Computed properties of CdSnGe2O7 (C2)

The starting structure is that of In2Si2O7 (C2/m), with Si replaced by Ge and In replaced by equal parts of Cd and Sn in one ordered arrangement.

VASP relaxed the cell in PBE, with PBE PAW potentials (O, Ge_d, Cd, Sn_d), a 520 eV cutoff, Gaussian smearing of 0.02 eV. That geometry also served for G0W0@PBE (VASP). A copy was also relaxed with the machine-learned potential MACE-MPA-0.

Computing times, on virtual CPUs of a shared server
Method | k-points | One run
PBE (VASP) | 5×5×5 | 3.9 min on 2 CPUs
r2SCAN (VASP) | 5×5×5 | 3.2 min on 6 CPUs
HSE03 (VASP) | 3×3×3 | 7.6 min on 8 CPUs
G0W0@PBE (VASP) | 2×2×2 | 14 min on 16 CPUs
MACE-MPA-0 | n/a | under 1 s on 1 CPU
One run is the wall time to compute the 11-atom cell from scratch, at fixed geometry with those k-points, plus any analysis of its bands, orbitals and charges, which differs between methods.

The G0W0@PBE gap is rough, as its k-mesh is coarse.

The crystal is monoclinic (C2). Its primitive cell in POSCAR format:
CdSnGe2O7
1.0
3.4899 -4.4056 0.0151
3.4899 4.4056 0.0151
-1.0783 0 4.8028
O Ge Cd Sn
7 2 1 1
Direct
0.9784 0.6366 0.7659
0.3634 0.0216 0.2341
0.1089 0.4203 0.1983
0.5797 0.8911 0.8017
0.9253 0.0747 0.5
0.6119 0.599 0.2695
0.401 0.3881 0.7305
0.2148 0.2206 0.4141
0.7794 0.7852 0.5859
0.7136 0.2864 0
0.3236 0.6764 0

Property | Method and value
Band gap (eV) | PBE gives 1.69, G0W0@PBE gives 3.22
Formation energy (eV/atom) | PBE gives −1.547, MACE-MPA-0 gives −1.719
Volume per atom (Å³) | PBE gives 13.44, MACE-MPA-0 gives 13.39
Bulk modulus (GPa) | MACE-MPA-0 gives 123
Harmonic-mean electron mass (m_e) | PBE gives 0.232
Harmonic-mean hole mass (m_e) | PBE gives 2.67

In PBE the gap is indirect; the valence edge is mainly O p; the conduction edge is mainly O s, Sn s and Ge s.

At 0 K, MACE-MPA-0 finds no imaginary vibration in a supercell of 22 atoms.